Relaxed structures: Zr4RuRh

In Zr4RuRh, every Zr atom was replaced by Ti or Hf. Each began in the structure of Zr4RuRh, and the atoms and the lattice relaxed within its symmetry.

Zr4RuRh (P4/mmm), relaxed in PBEsol (VASP):
{"group": "P4/mmm", "cell": {"a": 3.272, "c": 10.402}, "sites": [["Rh", "1d", 0.5, 0.5, 0.5], ["Ru", "1a", 0, 0, 0], ["Zr", "2g", 0, 0, 0.3453], ["Zr", "2h", 0.5, 0.5, 0.1531]]}

Zr4RuRh (P4/mmm), relaxed in MS-B86bl (VASP):
{"group": "P4/mmm", "cell": {"a": 3.292, "c": 10.578}, "sites": [["Rh", "1d", 0.5, 0.5, 0.5], ["Ru", "1a", 0, 0, 0], ["Zr", "2g", 0, 0, 0.3457], ["Zr", "2h", 0.5, 0.5, 0.1524]]}

Zr4RuRh (P4/mmm), relaxed in WC (SIESTA):
{"group": "P4/mmm", "cell": {"a": 3.281, "c": 10.428}, "sites": [["Rh", "1d", 0.5, 0.5, 0.5], ["Ru", "1a", 0, 0, 0], ["Zr", "2g", 0, 0, 0.3451], ["Zr", "2h", 0.5, 0.5, 0.1532]]}

Ti4RuRh (P4/mmm), relaxed in PBEsol (VASP):
{"group": "P4/mmm", "cell": {"a": 3.043, "c": 9.571}, "sites": [["Rh", "1d", 0.5, 0.5, 0.5], ["Ru", "1a", 0, 0, 0], ["Ti", "2g", 0, 0, 0.338], ["Ti", "2h", 0.5, 0.5, 0.1574]]}

Ti4RuRh (P4/mmm), relaxed in WC (SIESTA):
{"group": "P4/mmm", "cell": {"a": 3.055, "c": 9.617}, "sites": [["Rh", "1d", 0.5, 0.5, 0.5], ["Ru", "1a", 0, 0, 0], ["Ti", "2g", 0, 0, 0.3381], ["Ti", "2h", 0.5, 0.5, 0.1574]]}

Hf4RuRh (P4/mmm), relaxed in PBEsol (VASP):
{"group": "P4/mmm", "cell": {"a": 3.221, "c": 10.378}, "sites": [["Hf", "2g", 0, 0, 0.3443], ["Hf", "2h", 0.5, 0.5, 0.1534], ["Rh", "1d", 0.5, 0.5, 0.5], ["Ru", "1a", 0, 0, 0]]}

Hf4RuRh (P4/mmm), relaxed in MS-B86bl (VASP):
{"group": "P4/mmm", "cell": {"a": 3.233, "c": 10.479}, "sites": [["Hf", "2g", 0, 0, 0.3442], ["Hf", "2h", 0.5, 0.5, 0.1531], ["Rh", "1d", 0.5, 0.5, 0.5], ["Ru", "1a", 0, 0, 0]]}

Hf4RuRh (P4/mmm), relaxed in WC (SIESTA):
{"group": "P4/mmm", "cell": {"a": 3.23, "c": 10.411}, "sites": [["Hf", "2g", 0, 0, 0.3439], ["Hf", "2h", 0.5, 0.5, 0.1536], ["Rh", "1d", 0.5, 0.5, 0.5], ["Ru", "1a", 0, 0, 0]]}

Ti4RuRh (P4/mmm), held on the lattice of Zr4RuRh, relaxed in r2SCAN (VASP):
{"group": "P4/mmm", "cell": {"a": 3.297, "c": 10.568}, "sites": [["Rh", "1d", 0.5, 0.5, 0.5], ["Ru", "1a", 0, 0, 0], ["Ti", "2g", 0, 0, 0.3427], ["Ti", "2h", 0.5, 0.5, 0.1494]]}

Ti4RuRh (P4/mmm), held on the lattice of Zr4RuRh, relaxed in PBEsol (VASP):
{"group": "P4/mmm", "cell": {"a": 3.272, "c": 10.402}, "sites": [["Rh", "1d", 0.5, 0.5, 0.5], ["Ru", "1a", 0, 0, 0], ["Ti", "2g", 0, 0, 0.343], ["Ti", "2h", 0.5, 0.5, 0.1503]]}

Ti4RuRh (P4/mmm), held on the lattice of Zr4RuRh, relaxed in MS-B86bl (VASP):
{"group": "P4/mmm", "cell": {"a": 3.292, "c": 10.579}, "sites": [["Rh", "1d", 0.5, 0.5, 0.5], ["Ru", "1a", 0, 0, 0], ["Ti", "2g", 0, 0, 0.3431], ["Ti", "2h", 0.5, 0.5, 0.1496]]}

Ti4RuRh (P4/mmm), held on the lattice of Zr4RuRh, relaxed in WC (SIESTA):
{"group": "P4/mmm", "cell": {"a": 3.281, "c": 10.428}, "sites": [["Rh", "1d", 0.5, 0.5, 0.5], ["Ru", "1a", 0, 0, 0], ["Ti", "2g", 0, 0, 0.3426], ["Ti", "2h", 0.5, 0.5, 0.1506]]}
